Relaxed structures: HfTiO4

In HfTiO4 at 5 GPa, every O atom was replaced by S or Se. Each began in the structure of HfTiO4, and the atoms and the lattice relaxed at 5 GPa within its symmetry.

HfTiS4 (I-4m2), at 5 GPa, relaxed in PBEsol (Quantum ESPRESSO):
{"group": "I-4m2", "cell": {"a": 4.851, "c": 9.721}, "sites": [["Hf", "2a", 0, 0, 0], ["S", "4e", 0, 0, 0.2542], ["S", "4f", 0, 0.5, 0.5063], ["Ti", "2d", 0, 0.5, 0.75]]}

HfTiSe4 (I-4m2), at 5 GPa, relaxed in PBEsol (Quantum ESPRESSO):
{"group": "I-4m2", "cell": {"a": 5.085, "c": 9.789}, "sites": [["Hf", "2a", 0, 0, 0], ["Se", "4e", 0, 0, 0.2646], ["Se", "4f", 0, 0.5, 0.0064], ["Ti", "2d", 0, 0.5, 0.75]]}
